Computed properties of Zr8AlGa (P4/m)

Zr8AlGa was derived from Zr4Al (I4/m) by replacing 50% of the Al by In in an ordered pattern, then replacing In by Ga.

Our DFT code relaxed the cell in r2SCAN, with our DFT code's soft PAW datasets, plane waves to 500 eV, Gaussian smearing of 0.1 eV. A copy was also relaxed with the hybrid HSE06 (our DFT code), PBEsol (our DFT code) and the machine-learned potential PET-OMat-S.

Computing times, on virtual CPUs of a shared AMD EPYC server
Method | k-points | One run
r2SCAN (our DFT code) | 8×5×5 | 52 s on 1 CPU
PBEsol (our DFT code) | 8×5×5 | 45 s on 1 CPU
r2SCAN+SOC (our DFT code) | 8×5×5 | 44 s on 2 CPUs
TM (VASP) | 8×5×5 | not given
HSE06 (our DFT code) | 8×5×5 | 35 s on 8 CPUs
PET-OMat-S | n/a | under 1 s on 1 CPU
One run is the wall time to compute the 10-atom cell from scratch, at fixed geometry with those k-points, plus any analysis of its bands, orbitals and charges, which differs between methods.

HSE06 tends to make a metal's bands too wide and its moments too large, so a GGA is often nearer to measurement. The density of states is a broadened average over interpolated bands, and can be 20% or more from the value at the Fermi level itself.

The crystal is tetragonal (P4/m). Its primitive cell in POSCAR format:
Zr8AlGa
1.0
0 0 4.2945
-7.0748 0 0
0 -7.0748 0
Ga Al Zr
1 1 8
Direct
0 0 0
0.5 0.5 0.5
0 0.6125 0.7984
0.5 0.1094 0.3021
0.5 0.8906 0.6979
0 0.3875 0.2016
0 0.7984 0.3875
0.5 0.3021 0.8906
0.5 0.6979 0.1094
0 0.2016 0.6125

Property | r2SCAN | HSE06 | PBEsol | PET-OMat-S
Formation energy (eV/atom) | −0.201 | −0.176 | −0.207 | −0.196
Volume per atom (Å³) | 21.50 | 21.56 | 20.70 | 21.50
Bulk modulus (GPa) | n/a | 95 | n/a | 86
Density of states at E_F (states/eV per atom) | 1.17 | 0.98 | 1.22 | n/a
Shear modulus (GPa) | n/a | 44 | n/a | 32
Debye temperature from elasticity (K) | n/a | 314 | n/a | 269
Highest phonon at Γ (cm⁻¹) | 242 | 238 | 248 | 256

It has no band gap in r2SCAN, and the states at the Fermi level are mainly Zr d. It has none in HSE06 either.

At 0 K, r2SCAN finds no imaginary vibration at the zone centre.